Relaxed structures: CdS

In CdS, every Cd atom was replaced by Mg, Zn, Hg or Pb. Each began in the structure of CdS, and the atoms and the lattice relaxed within its symmetry.

ZnS (Fm-3m), unstable to distortion according to a learned potential, relaxed in PBE (CP2K):
{"group": "Fm-3m", "cell": {"a": 5.117}, "sites": [["S", "4b", 0, 0, 0.5], ["Zn", "4a", 0, 0, 0]]}

HgS (Fm-3m), unstable to distortion according to a learned potential, relaxed in PBE (CP2K):
{"group": "Fm-3m", "cell": {"a": 5.585}, "sites": [["Hg", "4a", 0, 0, 0], ["S", "4b", 0, 0, 0.5]]}

HgS (Fm-3m), held on the lattice of CdS, relaxed in PBEsol (VASP):
{"group": "Fm-3m", "cell": {"a": 5.406}, "sites": [["Hg", "4a", 0, 0, 0], ["S", "4b", 0, 0, 0.5]]}

HgS (Fm-3m), held on the lattice of CdS, relaxed in PBE (CP2K):
{"group": "Fm-3m", "cell": {"a": 5.515}, "sites": [["Hg", "4a", 0, 0, 0], ["S", "4b", 0, 0, 0.5]]}
